Crystal record: Rb2ZrBrCl5 (I4mm)

This crystal was built from Rb2ZrBr6 (Fm-3m) by replacing 83.3% of the Br by Cl in an ordered pattern.

VASP relaxed the cell in HSE06, with PBE PAW potentials (Cl, Br, Rb_sv, Zr_sv), a 450 eV cutoff, Gaussian smearing of 0.02 eV, 25% exact exchange screened at 0.2 1/Å, and energies, forces and stresses corrected to twice the k-points along each axis by r2SCAN's change. A copy was also relaxed with r2SCAN (VASP) and the machine-learned potential SevenNet-0.

Computing times, on virtual CPUs of a shared Intel Xeon server
Method | k-points | One run
HSE06 (VASP) | 2×2×2 | 4.8 min on 2 CPUs
r2SCAN (VASP) | 4×4×4 | 3.9 min on 1 CPU
MS1 (VASP) | 4×4×4 | 5.1 min on 1 CPU
B3PW91 (VASP) | 2×2×2 | 3.2 min on 2 CPUs
SevenNet-0 | n/a | under 1 s on 1 CPU
One run is the wall time to compute the 9-atom cell from scratch, at fixed geometry with those k-points, plus any analysis of its bands, orbitals and charges, which differs between methods. Semilocal runs correct the energies, forces and stresses of HSE06 (VASP) for a coarse k-mesh, and a single run's time leaves them out.

The formation energy's elemental references include the Br2 molecule. The HSE06 k-mesh is coarse, which can put its gap about 0.05 eV off.

data_Rb2ZrBrCl5
_symmetry_space_group_name_H-M 'I4mm'
_symmetry_Int_Tables_number 107
_cell_length_a 7.385
_cell_length_b 7.385
_cell_length_c 10.527
_cell_angle_alpha 90
_cell_angle_beta 90
_cell_angle_gamma 90
loop_
_atom_site_label
_atom_site_fract_x
_atom_site_fract_y
_atom_site_fract_z
Cl1 0.2357 0.2357 0.0006
Cl2 0 0 0.2369
Br1 0 0 0.752
Rb1 0 0.5 0.2526
Zr1 0 0 0.0032

Zr has 1 Br at 2.64 and 5 Cl at 2.46 Å.

At 0 K, PBEsol in the program VASP finds a vibration that is very soft or unstable.

Band gap (eV): HSE06 gives 4.56, r2SCAN gives 3.61
Formation energy (eV/atom): HSE06 gives −2.066, r2SCAN gives −2.223, SevenNet-0 gives −1.989
Volume per atom (Å³): HSE06 gives 31.90, r2SCAN gives 30.40, SevenNet-0 gives 32.70

In HSE06 the valence edge is mainly Br p and Cl p; the conduction edge is mainly Zr d. Local-orbital LDA in the program SIESTA disagrees on the volume per atom, giving 26.56 Å³.